Tetragonal KAgIn2Se4 from first principles

This crystal was modelled from AgInSe2 (I-42d) by replacing 50% of the Ag by K in an ordered pattern.

How was it computed?
The geometry is from PBE (our DFT code, 420 eV cutoff) under symmetry constraints. Single-point runs followed with the hybrid PBE0 (PySCF). Values from the machine-learned potential MACE-MPA-0 follow a separate relaxation.

Computing times, on virtual CPUs of a shared Intel Xeon (Granite Rapids) server
Method | k-points | One run
PBE (our DFT code) | 5×5×5 | 2.3 min on 1 CPU
r2SCAN (VASP) | 5×5×5 | not given
PBE0 (PySCF) | 3×3×3 | not given
MACE-MPA-0 | n/a | under 1 s on 1 CPU
One run is the wall time to compute the 8-atom cell from scratch, at fixed geometry with those k-points, plus any analysis of its bands, orbitals and charges, which differs between methods.

What does the calculation predict?
Method | Band gap (eV) | Formation energy (eV/atom) | Volume per atom (Å³) | Bulk modulus (GPa)
PBE | 0.55 | −0.606 | 32.17 | 29
PBE0 | 1.84 | n/a | n/a | n/a
MACE-MPA-0 | n/a | −0.618 | 32.03 | n/a

In PBE the gap is nearly direct; the valence edge is mainly Se p. r2SCAN+D4 in our DFT code has no result, as its dispersion term jumps near this geometry.

What is known of its stability?
At 0 K, PBE finds no imaginary vibration at the zone centre, though local-orbital PBEsol in the program CP2K finds almost no stiffness against one strain.

Where are the atoms?
The crystal is tetragonal (I-4). Its primitive cell in JSON:
{"lattice_angstrom": [[-3.4068, 3.4068, 5.5435], [3.4068, -3.4068, 5.5435], [3.4068, 3.4068, -5.5435]], "species": ["Se", "Se", "Se", "Se", "K", "Ag", "In", "In"], "fractional": [[0.5695, 0.5815, 0.4349], [0.4185, 0.8534, 0.9881], [0.1466, 0.1347, 0.5651], [0.8653, 0.4305, 0.0119], [0.0, 0.0, 0.0], [0.75, 0.25, 0.5], [0.25, 0.75, 0.5], [0.5, 0.5, 0.0]]}